Crystal record: AgAu6Al5 (P3m1)

This crystal was built from AgCu6In5 (P3m1; itself made from Cu by substitution) by replacing Cu by Au, then replacing In by Al.

The geometry is from PBEsol (VASP, 450 eV cutoff) under symmetry constraints.

Computing times, on virtual CPUs of a shared Intel Xeon server
Method | k-points | One run
PBEsol (VASP) | 13×13×1 | 2.6 min on 1 CPU
One run is the wall time to compute the 12-atom cell from scratch, at fixed geometry with those k-points, plus any analysis of its bands, orbitals and charges, which differs between methods.

The density of states is a broadened average over interpolated bands, and can be 20% or more from the value at the Fermi level itself.

Formation energy (eV/atom): PBEsol gives −0.149
Volume per atom (Å³): PBEsol gives 16.60
Density of states within 0.4 eV of E_F (states/eV per atom): PBEsol gives 0.32

It has no band gap in PBEsol. The machine-learned potential PET-MAD-S 1.6 has no result, as it relaxes the parent to another structure.

Trigonal, P3m1 (No. 156), with a = 2.990 Å, c = 25.722 Å
Au 1b (1/3, 2/3, 0.0485), 1b (1/3, 2/3, 0.3719), 1c (2/3, 1/3, 0.4646), 1c (2/3, 1/3, 0.6183), 1b (1/3, 2/3, 0.7112), 1c (2/3, 1/3, 0.9575)
Ag 1b (1/3, 2/3, 0.8684)
Al 1c (2/3, 1/3, 0.1255), 1b (1/3, 2/3, 0.2101), 1c (2/3, 1/3, 0.2945), 1b (1/3, 2/3, 0.5415), 1c (2/3, 1/3, 0.7881)